Monoclinic Hf3SSe2Te3 from first principles

The starting structure is that of HfSeTe (P3m1), with 1/3 of the Se replaced by S in one ordered arrangement.

Method
Structure relaxed by PBE+D3(BJ) in the program GPAW.

Computing times, on virtual CPUs of a shared server
Method | k-points | One run
PBE+D3(BJ) (GPAW) | 8×8×3 | 2.7 min on 6 CPUs
One run is the wall time to compute the 9-atom cell from scratch, at fixed geometry with those k-points, plus any analysis of its bands, orbitals and charges, which differs between methods.

The density of states is a broadened average over interpolated bands, and can be 20% or more from the value at the Fermi level itself. The formation energy's elemental references include the S8 molecule.

Properties
Property | PBE+D3(BJ)
Formation energy (eV/atom) | −1.130
Volume per atom (Å³) | 26.03
Density of states at E_F (states/eV per atom) | 0.20

It has no band gap in PBE+D3(BJ), and the states at the Fermi level are mainly Hf d and Te p.

Structure
The crystal is monoclinic (Cm). Its primitive cell in POSCAR format:
Hf3SSe2Te3
1.0
0 -3.7715 0
-7.1287 1.8858 -0.1017
2.7729 0 -8.6727
S Se Te Hf
1 2 3 3
Direct
0.9661 0.9323 0.6999
0.6419 0.2839 0.0223
0.3109 0.6219 0.3598
0.3524 0.7047 0.9819
0.6857 0.3713 0.646
0.0204 0.0408 0.313
0.6745 0.3489 0.3254
0.0058 0.0116 0.9895
0.3423 0.6846 0.6622